Relaxed structures: Ti2Co2Al

Films of Ti2Co2Al with (100) faces were cut to different thicknesses. Each has the bulk's composition, and bare surfaces. Indices refer to the conventional cell of the ordered crystal (P4/mbm). The in-plane lattice was held at the bulk's, and all atoms relaxed.

Ti2Co2Al (P4/mbm), relaxed in PBEsol (GPAW):
{"group": "P4/mbm", "cell": {"a": 6.77, "c": 2.907}, "sites": [["Al", "2b", 0, 0, 0.5], ["Co", "4h", 0.1326, 0.3674, 0.5], ["Ti", "4g", 0.1667, 0.6667, 0]]}

The (100) surface of Ti2Co2Al (P4/mbm), 6.8 Å film, relaxed in r2SCAN (VASP):
10
Lattice="6.7984 0 0 0 2.9178 0 0 0 18.6288" pbc="T T F"
Ti 5.772 0 6.607
Co 0.901 1.459 6.727
Al 3.374 1.459 7.671
Co 5.854 1.459 8.439
Ti 1.096 0 8.704
Ti 4.495 0 9.924
Co 2.455 1.459 10.19
Al 6.773 1.459 10.958
Co 4.3 1.459 11.902
Ti 2.372 0 12.022

The (100) surface of Ti2Co2Al (P4/mbm), 6.8 Å film, relaxed in PBEsol (GPAW):
10
Lattice="6.7697 0 0 0 2.9071 0 0 0 18.6288" pbc="T T F"
Ti 5.771 0 6.603
Co 0.905 1.454 6.74
Al 3.349 1.454 7.669
Co 5.82 1.454 8.437
Ti 1.079 0 8.719
Ti 4.464 0 9.91
Co 2.435 1.454 10.192
Al 6.734 1.454 10.96
Co 4.29 1.454 11.889
Ti 2.387 0 12.026

The (100) surface of Ti2Co2Al (P4/mbm), 10.1 Å film, relaxed in r2SCAN (VASP):
15
Lattice="6.7984 0 0 0 2.9178 0 0 0 22.0043" pbc="T T F"
Ti 5.918 0 6.555
Co 1.012 1.459 6.768
Al 3.431 1.459 7.654
Co 5.858 1.459 8.372
Ti 1.071 0 8.802
Ti 4.589 0 9.95
Co 2.532 1.459 10.061
Al 0 1.459 11.002
Co 4.267 1.459 11.943
Ti 2.209 0 12.054
Ti 5.727 0 13.202
Co 0.941 1.459 13.632
Al 3.368 1.459 14.35
Co 5.786 1.459 15.237
Ti 0.881 0 15.449

The (100) surface of Ti2Co2Al (P4/mbm), 10.1 Å film, relaxed in PBEsol (GPAW):
15
Lattice="6.7697 0 0 0 2.9071 0 0 0 22.0043" pbc="T T F"
Ti 5.929 0 6.549
Co 1.024 1.454 6.795
Al 3.418 1.454 7.66
Co 5.827 1.454 8.374
Ti 1.058 0 8.818
Ti 4.574 0 9.957
Co 2.528 1.454 10.061
Al 0 1.454 11.002
Co 4.242 1.454 11.944
Ti 2.195 0 12.047
Ti 5.712 0 13.186
Co 0.943 1.454 13.631
Al 3.352 1.454 14.344
Co 5.746 1.454 15.209
Ti 0.841 0 15.455

The (100) surface of Ti2Co2Al (P4/mbm), 13.5 Å film, relaxed in r2SCAN (VASP):
20
Lattice="6.7984 0 0 0 2.9178 0 0 0 25.3798" pbc="T T F"
Ti 5.905 0 6.507
Co 0.986 1.459 6.75
Al 3.391 1.459 7.64
Co 5.801 1.459 8.328
Ti 1.026 0 8.772
Ti 4.55 0 9.931
Co 2.473 1.459 10.018
Al 6.779 1.459 11.01
Co 4.245 1.459 11.871
Ti 2.236 0 12.126
Ti 5.636 0 13.254
Co 0.846 1.459 13.509
Al 3.38 1.459 14.37
Ti 1.151 0 15.449
Co 5.872 1.459 15.362
Ti 4.425 0 16.608
Co 2.402 1.459 17.052
Al 6.79 1.459 17.74
Co 4.385 1.459 18.63
Ti 2.505 0 18.873

The (100) surface of Ti2Co2Al (P4/mbm), 13.5 Å film, relaxed in PBEsol (GPAW):
20
Lattice="6.7697 0 0 0 2.9071 0 0 0 25.3798" pbc="T T F"
Ti 5.904 0 6.512
Co 0.989 1.454 6.778
Al 3.373 1.454 7.652
Co 5.772 1.454 8.339
Ti 1.011 0 8.794
Ti 4.533 0 9.939
Co 2.464 1.454 10.029
Al 6.745 1.454 11.019
Co 4.221 1.454 11.874
Ti 2.222 0 12.124
Ti 5.607 0 13.256
Co 0.837 1.454 13.506
Al 3.361 1.454 14.361
Ti 1.148 0 15.441
Co 5.848 1.454 15.351
Ti 4.396 0 16.586
Co 2.387 1.454 17.041
Al 6.758 1.454 17.728
Co 4.374 1.454 18.602
Ti 2.519 0 18.867
